Ti2Nb2Co3Ru (Fmmm)

This crystal was derived from TaNbRu2 (P4/mmm; itself made from TaRu by substitution) by replacing Ta by Ti, then replacing 75% of the Ru by Co in an ordered pattern.

How was it computed?
Structure relaxed by PBEsol in the program VASP. Also run on that structure: all-electron PBE (FLEUR). Relaxed separately: the machine-learned potential MACE-MPA-0.

Computing times, on virtual CPUs of a shared server
Method | k-points | One run
PBEsol (VASP) | 9×9×9 | not given
PBE (FLEUR) | 9×9×9 | 12 min on 8 CPUs
MACE-MPA-0 | n/a | under 1 s on 1 CPU
One run is the wall time to compute the 8-atom cell from scratch, at fixed geometry with those k-points, plus any analysis of its bands, orbitals and charges, which differs between methods.

The density of states is a broadened average over interpolated bands, and can be 20% or more from the value at the Fermi level itself. The spins were started parallel, and another order may lie lower.

Where are the atoms?
data_Ti2Nb2Co3Ru
_symmetry_space_group_name_H-M 'Fmmm'
_symmetry_Int_Tables_number 69
_cell_length_a 6.051
_cell_length_b 8.535
_cell_length_c 8.57
_cell_angle_alpha 90
_cell_angle_beta 90
_cell_angle_gamma 90
loop_
_atom_site_label
_atom_site_fract_x
_atom_site_fract_y
_atom_site_fract_z
Nb1 0.25 0 0.25
Co1 0 0.25 0.25
Co2 0 0 0
Ru1 0 0 0.5
Ti1 0.25 0.25 0

What does the calculation predict?
Property | PBEsol | MACE-MPA-0 | PBE
Formation energy (eV/atom) | −0.262 | −0.248 | n/a
Spin moment per atom (μB) | 0.50 | n/a | 0.53
Volume per atom (Å³) | 13.83 | 14.21 | n/a
Bulk modulus (GPa) | n/a | 176 | n/a
Density of states within 0.4 eV of E_F (states/eV per atom) | 0.97 | n/a | 0.89

It has no band gap in PBEsol, and the states at the Fermi level are mainly Co d, Ti d and Nb d.

What is known of its stability?
At 0 K, MACE-MPA-0 finds it unstable, with imaginary vibration at the zone centre (down to 83i cm⁻¹). Its PBEsol energy of mixing from TiNbRu2 and TiNbCo2 in the P4/mmm structure is +5 meV/atom.